Relaxed structures: TiRhCuSn

In TiRhCuSn, every Sn atom was replaced by Al, Ga or Pb. Each began in the structure of TiRhCuSn, and the atoms and the lattice relaxed within its symmetry.

TiRhCuSn (F-43m), relaxed in BEEF-vdW (VASP):
{"group": "F-43m", "cell": {"a": 6.337}, "sites": [["Cu", "4d", 0.25, 0.25, 0.75], ["Rh", "4c", 0.25, 0.25, 0.25], ["Sn", "4b", 0, 0, 0.5], ["Ti", "4a", 0, 0, 0]]}

TiRhCuSn (F-43m), relaxed in revTPSS (VASP):
{"group": "F-43m", "cell": {"a": 6.226}, "sites": [["Cu", "4d", 0.25, 0.25, 0.75], ["Rh", "4c", 0.25, 0.25, 0.25], ["Sn", "4b", 0, 0, 0.5], ["Ti", "4a", 0, 0, 0]]}

TiRhCuSn (F-43m), relaxed in TPSSh (VASP):
{"group": "F-43m", "cell": {"a": 6.237}, "sites": [["Cu", "4d", 0.25, 0.25, 0.75], ["Rh", "4c", 0.25, 0.25, 0.25], ["Sn", "4b", 0, 0, 0.5], ["Ti", "4a", 0, 0, 0]]}

TiRhCuAl (F-43m), relaxed in BEEF-vdW (VASP):
{"group": "F-43m", "cell": {"a": 6.11}, "sites": [["Al", "4b", 0, 0, 0.5], ["Cu", "4d", 0.25, 0.25, 0.75], ["Rh", "4c", 0.25, 0.25, 0.25], ["Ti", "4a", 0, 0, 0]]}

TiRhCuAl (F-43m), relaxed in revTPSS (VASP):
{"group": "F-43m", "cell": {"a": 6.026}, "sites": [["Al", "4b", 0, 0, 0.5], ["Cu", "4d", 0.25, 0.25, 0.75], ["Rh", "4c", 0.25, 0.25, 0.25], ["Ti", "4a", 0, 0, 0]]}

TiRhCuAl (F-43m), relaxed in HSE06 (our DFT code):
{"group": "F-43m", "cell": {"a": 6.047}, "sites": [["Al", "4b", 0, 0, 0.5], ["Cu", "4d", 0.25, 0.25, 0.75], ["Rh", "4c", 0.25, 0.25, 0.25], ["Ti", "4a", 0, 0, 0]]}

TiRhCuGa (F-43m), relaxed in BEEF-vdW (VASP):
{"group": "F-43m", "cell": {"a": 6.121}, "sites": [["Cu", "4d", 0.25, 0.25, 0.75], ["Ga", "4b", 0, 0, 0.5], ["Rh", "4c", 0.25, 0.25, 0.25], ["Ti", "4a", 0, 0, 0]]}

TiRhCuGa (F-43m), relaxed in revTPSS (VASP):
{"group": "F-43m", "cell": {"a": 6.015}, "sites": [["Cu", "4d", 0.25, 0.25, 0.75], ["Ga", "4b", 0, 0, 0.5], ["Rh", "4c", 0.25, 0.25, 0.25], ["Ti", "4a", 0, 0, 0]]}

TiRhCuPb (F-43m), unstable to distortion according to a learned potential, relaxed in PBEsol (our DFT code):
{"group": "F-43m", "cell": {"a": 6.325}, "sites": [["Cu", "4d", 0.25, 0.25, 0.75], ["Pb", "4b", 0, 0, 0.5], ["Rh", "4c", 0.25, 0.25, 0.25], ["Ti", "4a", 0, 0, 0]]}

TiRhCuPb (F-43m), unstable to distortion according to a learned potential, relaxed in BEEF-vdW (VASP):
{"group": "F-43m", "cell": {"a": 6.455}, "sites": [["Cu", "4d", 0.25, 0.25, 0.75], ["Pb", "4b", 0, 0, 0.5], ["Rh", "4c", 0.25, 0.25, 0.25], ["Ti", "4a", 0, 0, 0]]}

TiRhCuPb (F-43m), unstable to distortion according to a learned potential, relaxed in LDA (Quantum ESPRESSO):
{"group": "F-43m", "cell": {"a": 6.264}, "sites": [["Cu", "4d", 0.25, 0.25, 0.75], ["Pb", "4b", 0, 0, 0.5], ["Rh", "4c", 0.25, 0.25, 0.25], ["Ti", "4a", 0, 0, 0]]}

TiRhCuPb (F-43m), unstable to distortion according to a learned potential, relaxed in revTPSS (VASP):
{"group": "F-43m", "cell": {"a": 6.316}, "sites": [["Cu", "4d", 0.25, 0.25, 0.75], ["Pb", "4b", 0, 0, 0.5], ["Rh", "4c", 0.25, 0.25, 0.25], ["Ti", "4a", 0, 0, 0]]}

TiRhCuPb (F-43m), unstable to distortion according to a learned potential, relaxed in TPSSh (VASP):
{"group": "F-43m", "cell": {"a": 6.341}, "sites": [["Cu", "4d", 0.25, 0.25, 0.75], ["Pb", "4b", 0, 0, 0.5], ["Rh", "4c", 0.25, 0.25, 0.25], ["Ti", "4a", 0, 0, 0]]}

TiRhCuPb (F-43m), unstable to distortion according to a learned potential, relaxed in HSE06 (our DFT code):
{"group": "F-43m", "cell": {"a": 6.346}, "sites": [["Cu", "4d", 0.25, 0.25, 0.75], ["Pb", "4b", 0, 0, 0.5], ["Rh", "4c", 0.25, 0.25, 0.25], ["Ti", "4a", 0, 0, 0]]}

TiRhCuGa (F-43m), held on the lattice of TiRhCuSn, spin-polarized, relaxed in r2SCAN (our DFT code):
{"group": "F-43m", "cell": {"a": 6.261}, "sites": [["Cu", "4d", 0.25, 0.25, 0.75], ["Ga", "4b", 0, 0, 0.5], ["Rh", "4c", 0.25, 0.25, 0.25], ["Ti", "4a", 0, 0, 0]]}

TiRhCuGa (F-43m), held on the lattice of TiRhCuSn, spin-polarized, relaxed in PBEsol (our DFT code):
{"group": "F-43m", "cell": {"a": 6.228}, "sites": [["Cu", "4d", 0.25, 0.25, 0.75], ["Ga", "4b", 0, 0, 0.5], ["Rh", "4c", 0.25, 0.25, 0.25], ["Ti", "4a", 0, 0, 0]]}

TiRhCuGa (F-43m), held on the lattice of TiRhCuSn, spin-polarized, relaxed in BEEF-vdW (VASP):
{"group": "F-43m", "cell": {"a": 6.337}, "sites": [["Cu", "4d", 0.25, 0.25, 0.75], ["Ga", "4b", 0, 0, 0.5], ["Rh", "4c", 0.25, 0.25, 0.25], ["Ti", "4a", 0, 0, 0]]}

TiRhCuGa (F-43m), held on the lattice of TiRhCuSn, spin-polarized, relaxed in revTPSS (VASP):
{"group": "F-43m", "cell": {"a": 6.226}, "sites": [["Cu", "4d", 0.25, 0.25, 0.75], ["Ga", "4b", 0, 0, 0.5], ["Rh", "4c", 0.25, 0.25, 0.25], ["Ti", "4a", 0, 0, 0]]}
